Relaxed structures: GeSiO4

In GeSiO4, one Si atom in 4 was replaced by Al, Ga or Sb. All runs used one cell of 24 atoms, in which the atoms and the lattice relaxed.

Al substituting for Si in GeSiO4 (Cmmm), 1 in 4, relaxed in PBE (VASP):
{"group": "Immm", "cell": {"a": 6.186, "b": 6.205, "c": 11.294}, "sites": [["Al", "2a", 0, 0, 0], ["Ge", "4j", 0, 0.5, 0.1269], ["Ge", "4j", 0, 0.5, 0.3767], ["O", "4e", 0.198, 0.5, 0.5], ["O", "4f", 0.2014, 0.5, 0], ["O", "8l", 0, 0.1835, 0.3759], ["O", "8l", 0, 0.1909, 0.1329], ["O", "8m", 0.2036, 0.5, 0.2514], ["Si", "2c", 0, 0, 0.5], ["Si", "4i", 0, 0, 0.2501]]}

Ga substituting for Si in GeSiO4 (Cmmm), 1 in 4, relaxed in PBE (VASP):
{"group": "Immm", "cell": {"a": 6.23, "b": 6.231, "c": 11.367}, "sites": [["Ga", "2a", 0, 0, 0], ["Ge", "4j", 0, 0.5, 0.1274], ["Ge", "4j", 0, 0.5, 0.376], ["O", "4e", 0.1925, 0.5, 0.5], ["O", "4f", 0.1997, 0.5, 0], ["O", "8l", 0, 0.1827, 0.3767], ["O", "8l", 0, 0.1939, 0.1383], ["O", "8m", 0.2034, 0.5, 0.2515], ["Si", "2c", 0, 0, 0.5], ["Si", "4i", 0, 0, 0.2524]]}
